Ca2SrIrO6 (Fm-3m)

Ca2SrIrO6 was derived from Ba2SrIrO6 (Fm-3m) by replacing Ba by Ca.

VASP relaxed the cell in PBEsol, with PBE PAW potentials (O, Ca_sv, Sr_sv, Ir), a 520 eV cutoff, Gaussian smearing of 0.1 eV. A copy was also relaxed with the machine-learned potential MACE-MPA-0.

Computing times, on virtual CPUs of a shared server
Method | k-points | One run
PBEsol (VASP) | 6×6×6 | 2.4 min on 2 CPUs
MACE-MPA-0 | n/a | under 1 s on 1 CPU
One run is the wall time to compute the 10-atom cell from scratch, at fixed geometry with those k-points, plus any analysis of its bands, orbitals and charges, which differs between methods.

A machine-learned potential finds that this structure, once disturbed, distorts and gains at least 266 meV per atom. The density of states is a broadened average over interpolated bands, and can be 20% or more from the value at the Fermi level itself. PBEsol often misses the gap of magnetic compounds like this one. The spins were started parallel, and another order may lie lower.

The crystal is cubic (Fm-3m). Its primitive cell in extended XYZ format, in Å:
10
Lattice="0 4.1814 4.1814 4.1814 0 4.1814 4.1814 4.1814 0" pbc="T T T"
O 2.279 4.181 4.181
O 4.181 6.083 4.181
O 4.181 4.181 2.279
O 4.181 4.181 6.083
O 4.181 2.279 4.181
O 6.083 4.181 4.181
Sr 0 0 0
Ca 6.272 6.272 6.272
Ca 2.091 2.091 2.091
Ir 4.181 4.181 4.181

Method | Formation energy (eV/atom) | Spin moment per atom (μB) | Volume per atom (Å³) | Density of states at E_F (states/eV per atom)
PBEsol | −1.877 | 0.16 | 14.62 | 0.54
MACE-MPA-0 | −1.955 | n/a | 15.17 | n/a

It has no band gap in PBEsol, and the states at the Fermi level are mainly Ir d and O p.

At 0 K, MACE-MPA-0 finds it unstable, with imaginary vibration at the zone centre (down to 234i cm⁻¹).